Li2BiAsO6 (P4/m)

This crystal was derived from Li2TaNbO6 (P4/m; itself made from LiTaO3 by substitution) by replacing Ta by Bi, then replacing Nb by As.

How was it computed?
Structure relaxed by r2SCAN in our DFT code. Relaxed separately: PBEsol (VASP), the machine-learned potential MACE-MPA-0 and LDA (our DFT code).

Computing times, on virtual CPUs of a shared Intel Xeon (Granite Rapids) server
Method | k-points | One run
r2SCAN (our DFT code) | 6×6×9 | 58 s on 1 CPU
r2SCAN (VASP) | 6×6×9 | not given
LDA (our DFT code) | 6×6×9 | 20 s on 1 CPU
LAK (VASP) | 6×6×9 | not given
MACE-MPA-0 | n/a | under 1 s on 1 CPU
One run is the wall time to compute the 10-atom cell from scratch, at fixed geometry with those k-points, plus any analysis of its bands, orbitals and charges, which differs between methods.

A machine-learned potential finds that this structure, once disturbed, distorts and gains at least 172 meV per atom. The density of states is a broadened average over interpolated bands, and can be 20% or more from the value at the Fermi level itself. The orbitals' densities at the program's own Fermi level add up to more than the r2SCAN density of states. Two such values in three are over 10% too low, and some by half.

Where are the atoms?
The crystal is tetragonal (P4/m). Its primitive cell in POSCAR format:
Li2BiAsO6
1.0
5.2572 0 0
0 5.2572 0
0 0 3.9482
Li O As Bi
2 6 1 1
Direct
0.5 0 0.5
0 0.5 0.5
0 0 0.5
0.6485 0.1894 0
0.1894 0.3515 0
0.5 0.5 0.5
0.8106 0.6485 0
0.3515 0.8106 0
0.5 0.5 0
0 0 0

What is known of its stability?
At 0 K, MACE-MPA-0 finds it unstable, with imaginary vibration at the zone centre (down to 265i cm⁻¹).

What does the calculation predict?
Property | r2SCAN | PBEsol | MACE-MPA-0 | LDA
Formation energy (eV/atom) | −1.236 | −1.227 | n/a | −1.414
Volume per atom (Å³) | 10.91 | 11.09 | 11.68 | 10.69
Bulk modulus (GPa) | n/a | n/a | 117 | n/a
Density of states at E_F (states/eV per atom) | 0.04 | 0.12 | n/a | 0.07

It has no band gap in r2SCAN, and the states at the Fermi level are mainly O p.